Relaxed structures: CoSe

In CoSe at 3 GPa, every Co atom was replaced by Cr, Mn, Fe or Ni. Each began in the structure of CoSe, and the atoms and the lattice relaxed at 3 GPa within its symmetry.

CrSe (Fm-3m), at 3 GPa, spin-polarized, relaxed in PBEsol (VASP):
{"group": "Fm-3m", "cell": {"a": 5.163}, "sites": [["Cr", "4a", 0, 0, 0], ["Se", "4b", 0, 0, 0.5]]}

MnSe (Fm-3m), at 3 GPa, spin-polarized, relaxed in PBEsol (VASP):
{"group": "Fm-3m", "cell": {"a": 5.175}, "sites": [["Mn", "4a", 0, 0, 0], ["Se", "4b", 0, 0, 0.5]]}

FeSe (Fm-3m), at 3 GPa, spin-polarized, relaxed in PBEsol (VASP):
{"group": "Fm-3m", "cell": {"a": 4.97}, "sites": [["Fe", "4a", 0, 0, 0], ["Se", "4b", 0, 0, 0.5]]}

NiSe (Fm-3m), at 3 GPa, relaxed in PBEsol (VASP):
{"group": "Fm-3m", "cell": {"a": 4.868}, "sites": [["Ni", "4a", 0, 0, 0], ["Se", "4b", 0, 0, 0.5]]}
